Relaxed structures: NaCrSe2

The amount of Mg in NaCrSe2 was varied, by putting it in place of one Cr atom in cells of 28 and 16 atoms. In each cell the atoms and the lattice relaxed.

NaCrSe2 (R-3m), spin-polarized, relaxed in PBEsol+U (our DFT code):
{"group": "R-3m", "cell": {"a": 3.766, "c": 20.199}, "sites": [["Cr", "3a", 0, 0, 0], ["Na", "3b", 0, 0, 0.5], ["Se", "6c", 0, 0, 0.2662]]}

NaCrSe2 (R-3m), spin-polarized, relaxed in r2SCAN+rVV10 (our DFT code):
{"group": "R-3m", "cell": {"a": 3.744, "c": 20.155}, "sites": [["Cr", "3a", 0, 0, 0], ["Na", "3b", 0, 0, 0.5], ["Se", "6c", 0, 0, 0.2654]]}

Mg substituting for Cr in NaCrSe2 (R-3m), 14.3% Mg, spin-polarized, relaxed in r2SCAN (our DFT code):
{"group": "R-3", "cell": {"a": 9.938, "c": 20.543}, "sites": [["Cr", "18f", 0.0475, 0.8091, 0.6668], ["Mg", "3a", 0, 0, 0], ["Na", "3b", 0, 0, 0.5], ["Na", "18f", 0.0502, 0.8138, 0.1652], ["Se", "6c", 0, 0, 0.2669], ["Se", "18f", 0.0461, 0.8093, 0.4002], ["Se", "18f", 0.0504, 0.8001, 0.9296]]}

Mg substituting for Cr in NaCrSe2 (R-3m), 14.3% Mg, spin-polarized, relaxed in PBEsol (VASP):
{"group": "R-3", "cell": {"a": 9.822, "c": 20.497}, "sites": [["Cr", "18f", 0.0478, 0.8084, 0.6668], ["Mg", "3a", 0, 0, 0], ["Na", "3b", 0, 0, 0.5], ["Na", "18f", 0.0522, 0.8158, 0.165], ["Se", "6c", 0, 0, 0.2688], ["Se", "18f", 0.0457, 0.8094, 0.3987], ["Se", "18f", 0.0516, 0.7982, 0.9303]]}

Mg substituting for Cr in NaCrSe2 (R-3m), 14.3% Mg, spin-polarized, relaxed in r2SCAN+rVV10 (our DFT code):
{"group": "R-3", "cell": {"a": 9.889, "c": 20.409}, "sites": [["Cr", "18f", 0.0475, 0.2384, 0.6668], ["Mg", "3a", 0, 0, 0], ["Na", "3b", 0, 0, 0.5], ["Na", "18f", 0.0506, 0.2363, 0.1652], ["Se", "6c", 0, 0, 0.2664], ["Se", "18f", 0.0461, 0.2368, 0.4007], ["Se", "18f", 0.0505, 0.2503, 0.9292]]}

Mg substituting for Cr in NaCrSe2 (R-3m), 25% Mg, spin-polarized, relaxed in r2SCAN (our DFT code):
{"group": "R-3m", "cell": {"a": 7.518, "c": 20.664}, "sites": [["Cr", "9e", 0, 0.5, 0], ["Mg", "3a", 0, 0, 0], ["Na", "3b", 0, 0, 0.5], ["Na", "9d", 0, 0.5, 0.5], ["Se", "6c", 0, 0, 0.2666], ["Se", "18h", 0.0126, 0.5063, 0.2637]]}

Mg substituting for Cr in NaCrSe2 (R-3m), 25% Mg, spin-polarized, relaxed in PBEsol (VASP):
{"group": "R-3m", "cell": {"a": 7.426, "c": 20.65}, "sites": [["Cr", "9e", 0, 0.5, 0], ["Mg", "3a", 0, 0, 0], ["Na", "3b", 0, 0, 0.5], ["Na", "9d", 0, 0.5, 0.5], ["Se", "6c", 0, 0, 0.2682], ["Se", "18h", 0.015, 0.5075, 0.2647]]}

Mg substituting for Cr in NaCrSe2 (R-3m), 25% Mg, spin-polarized, relaxed in r2SCAN+rVV10 (our DFT code):
{"group": "R-3m", "cell": {"a": 7.481, "c": 20.537}, "sites": [["Cr", "9e", 0, 0.5, 0], ["Mg", "3a", 0, 0, 0], ["Na", "3b", 0, 0, 0.5], ["Na", "9d", 0, 0.5, 0.5], ["Se", "6c", 0, 0, 0.2661], ["Se", "18h", 0.0123, 0.5062, 0.2633]]}
